Relaxed structures: GaAl2N3

In GaAl2N3, a fraction x of the Ga atoms was replaced by B. Every composition used one cell of 12 atoms with 2 of these sites, and the atoms and the lattice relaxed.

GaBAl4N6 (Cm), unstable to distortion according to a learned potential, relaxed in PBE:
{"group": "Cm", "cell": {"a": 11.168, "b": 3.06, "c": 7.296, "beta": 105.05}, "sites": [["Al", "2a", 0.0604, 0, 0.6023], ["Al", "2a", 0.1121, 0, 0.2279], ["Al", "2a", 0.3865, 0, 0.2898], ["Al", "2a", 0.438, 0, 0.8789], ["B", "2a", 0.2793, 0.5, 0.5675], ["Ga", "2a", 0.2222, 0.5, 0.9411], ["N", "2a", 0.0908, 0.5, 0.0684], ["N", "2a", 0.1649, 0.5, 0.6647], ["N", "2a", 0.2639, 0, 0.4324], ["N", "2a", 0.3227, 0, 0.0245], ["N", "2a", 0.4159, 0.5, 0.7152], ["N", "2a", 0.4833, 0.5, 0.3475]]}

BAl2N3 (Cm), relaxed in PBE:
{"group": "Cm", "cell": {"a": 10.871, "b": 2.945, "c": 6.947, "beta": 103.97}, "sites": [["Al", "2a", 0.066, 0, 0.6117], ["Al", "2a", 0.1204, 0, 0.2144], ["Al", "2a", 0.3834, 0, 0.2845], ["Al", "2a", 0.4342, 0, 0.8811], ["B", "2a", 0.2153, 0.5, 0.9367], ["B", "2a", 0.2803, 0.5, 0.5785], ["N", "2a", 0.1033, 0.5, 0.0437], ["N", "2a", 0.1725, 0.5, 0.7031], ["N", "2a", 0.2616, 0, 0.4402], ["N", "2a", 0.2986, 0, 0.0102], ["N", "2a", 0.4167, 0.5, 0.7151], ["N", "2a", 0.4876, 0.5, 0.3408]]}
